Computed properties of GePb2C2 (R3m)

GePb2C2 was built from GeSi2C2 (R3m; itself made from C by substitution) by replacing Si by Pb.

Method
Structure relaxed by rVV10 in our DFT code.

Computing times, on virtual CPUs of a shared Intel Xeon (Granite Rapids) server
Method | k-points | One run
rVV10 (our DFT code) | 10×10×10 | 5 min on 2 CPUs
r2SCAN+rVV10 (our DFT code) | 10×10×10 | 3.2 min on 2 CPUs
One run is the wall time to compute the 10-atom cell from scratch, at fixed geometry with those k-points, plus any analysis of its bands, orbitals and charges, which differs between methods.

An atom moved by 1.2 Å as the cell relaxed, so its bonds may not be those that it was built with. A machine-learned potential finds that this structure, once disturbed, distorts and gains at least 33 meV per atom. The density of states is a broadened average over interpolated bands, and can be 20% or more from the value at the Fermi level itself. The formation energy's elemental references include diamond-cubic C. The geometry comes from the rVV10 functional, which tends to make lattice constants too large, by up to about 3%.

Structure
The crystal is trigonal (R3m). Its primitive cell in POSCAR format:
GePb2C2
1.0
1.9466 3.3716 0
-1.9466 3.3716 0
0 -2.2477 17.1284
C Pb Ge
4 4 2
Direct
0.0142 0.0142 0.0427
0.2057 0.2057 0.6172
0.4443 0.4443 0.3328
0.0397 0.0397 0.119
0.6562 0.6562 0.9686
0.8557 0.8557 0.567
0.7938 0.7938 0.3814
0.3982 0.3982 0.1947
0.5981 0.5981 0.7943
0.2441 0.2441 0.7323

Properties
Property | rVV10
Formation energy (eV/atom) | 0.949
Volume per atom (Å³) | 22.48
Density of states at E_F (states/eV per atom) | 0.38

It has no band gap in rVV10, and the states at the Fermi level are mainly C p, Pb p and Ge p. Local-orbital LDA in the program CP2K disagrees on the volume per atom, giving 18.47 Å³.

Stability
In rVV10 it is unstable against its elements.